Relaxed structures: NbMnRu2

In NbMnRu2, every Nb atom was replaced by Ti, V, Hf or Ta. Each began in the structure of NbMnRu2, and the atoms and the lattice relaxed within its symmetry.

NbMnRu2 (P4/mmm), spin-polarized, relaxed in HSE06:
{"group": "P4/mmm", "cell": {"a": 4.305, "c": 3.173}, "sites": [["Mn", "1c", 0.5, 0.5, 0], ["Nb", "1a", 0, 0, 0], ["Ru", "2e", 0, 0.5, 0.5]]}

TiMnRu2 (P4/mmm), spin-polarized, relaxed in r2SCAN:
{"group": "P4/mmm", "cell": {"a": 4.26, "c": 3.062}, "sites": [["Mn", "1c", 0.5, 0.5, 0], ["Ru", "2e", 0, 0.5, 0.5], ["Ti", "1a", 0, 0, 0]]}

TiMnRu2 (P4/mmm), spin-polarized, relaxed in HSE06:
{"group": "P4/mmm", "cell": {"a": 4.272, "c": 3.062}, "sites": [["Mn", "1c", 0.5, 0.5, 0], ["Ru", "2e", 0, 0.5, 0.5], ["Ti", "1a", 0, 0, 0]]}

VMnRu2 (P4/mmm), spin-polarized, relaxed in PBEsol:
{"group": "P4/mmm", "cell": {"a": 4.137, "c": 3.032}, "sites": [["Mn", "1c", 0.5, 0.5, 0], ["Ru", "2e", 0, 0.5, 0.5], ["V", "1a", 0, 0, 0]]}

VMnRu2 (P4/mmm), spin-polarized, relaxed in HSE06:
{"group": "P4/mmm", "cell": {"a": 4.214, "c": 3.043}, "sites": [["Mn", "1c", 0.5, 0.5, 0], ["Ru", "2e", 0, 0.5, 0.5], ["V", "1a", 0, 0, 0]]}

HfMnRu2 (P4/mmm), spin-polarized, relaxed in PBEsol:
{"group": "P4/mmm", "cell": {"a": 4.324, "c": 3.161}, "sites": [["Hf", "1a", 0, 0, 0], ["Mn", "1c", 0.5, 0.5, 0], ["Ru", "2e", 0, 0.5, 0.5]]}

HfMnRu2 (P4/mmm), spin-polarized, relaxed in HSE06:
{"group": "P4/mmm", "cell": {"a": 4.395, "c": 3.186}, "sites": [["Hf", "1a", 0, 0, 0], ["Mn", "1c", 0.5, 0.5, 0], ["Ru", "2e", 0, 0.5, 0.5]]}

TaMnRu2 (P4/mmm), spin-polarized, relaxed in HSE06:
{"group": "P4/mmm", "cell": {"a": 4.321, "c": 3.158}, "sites": [["Mn", "1c", 0.5, 0.5, 0], ["Ru", "2e", 0, 0.5, 0.5], ["Ta", "1a", 0, 0, 0]]}

HfMnRu2 (P4/mmm), held on the lattice of NbMnRu2, spin-polarized, relaxed in r2SCAN:
{"group": "P4/mmm", "cell": {"a": 4.301, "c": 3.179}, "sites": [["Hf", "1a", 0, 0, 0], ["Mn", "1c", 0.5, 0.5, 0], ["Ru", "2e", 0, 0.5, 0.5]]}

HfMnRu2 (P4/mmm), held on the lattice of NbMnRu2, spin-polarized, relaxed in PBEsol:
{"group": "P4/mmm", "cell": {"a": 4.228, "c": 3.184}, "sites": [["Hf", "1a", 0, 0, 0], ["Mn", "1c", 0.5, 0.5, 0], ["Ru", "2e", 0, 0.5, 0.5]]}

HfMnRu2 (P4/mmm), held on the lattice of NbMnRu2, spin-polarized, relaxed in HSE06:
{"group": "P4/mmm", "cell": {"a": 4.305, "c": 3.173}, "sites": [["Hf", "1a", 0, 0, 0], ["Mn", "1c", 0.5, 0.5, 0], ["Ru", "2e", 0, 0.5, 0.5]]}
